Relaxed structures: BaAl2HfO6

In BaAl2HfO6, every Hf atom was replaced by Ti, Zr or Sn. Each began in the structure of BaAl2HfO6, and the atoms and the lattice relaxed within its symmetry.

BaAl2SnO6 (P4/mmm), unstable to distortion according to a learned potential, relaxed in PBEsol (VASP):
{"group": "P4/mmm", "cell": {"a": 3.799, "c": 7.387}, "sites": [["Al", "2g", 0, 0, 0.2573], ["Ba", "1c", 0.5, 0.5, 0], ["O", "1a", 0, 0, 0], ["O", "1b", 0, 0, 0.5], ["O", "4i", 0, 0.5, 0.2806], ["Sn", "1d", 0.5, 0.5, 0.5]]}

BaAl2TiO6 (P4/mmm), held on the lattice of BaAl2HfO6, relaxed in PBEsol (VASP):
{"group": "P4/mmm", "cell": {"a": 3.727, "c": 7.428}, "sites": [["Al", "2g", 0, 0, 0.2598], ["Ba", "1c", 0.5, 0.5, 0], ["O", "1a", 0, 0, 0], ["O", "1b", 0, 0, 0.5], ["O", "4i", 0, 0.5, 0.2904], ["Ti", "1d", 0.5, 0.5, 0.5]]}
